Relaxed structures: Ba2ZnBi2

In Ba2ZnBi2, a fraction x of the Bi atoms was replaced by Sb. Every composition used one cell of 10 atoms with 4 of these sites, and the atoms and the lattice relaxed.

Ba2ZnBi2 (Ibam), relaxed in PBE (VASP):
{"group": "Ibam", "cell": {"a": 7.401, "b": 14.557, "c": 7.209}, "sites": [["Ba", "8j", 0.2077, 0.1345, 0], ["Bi", "8j", 0.209, 0.3862, 0], ["Zn", "4b", 0, 0.5, 0.25]]}

Ba2ZnSb2 (Ibam), relaxed in PBE (VASP):
{"group": "Ibam", "cell": {"a": 7.28, "b": 14.309, "c": 7.061}, "sites": [["Ba", "8j", 0.2045, 0.1362, 0], ["Sb", "8j", 0.206, 0.3889, 0], ["Zn", "4b", 0, 0.5, 0.25]]}
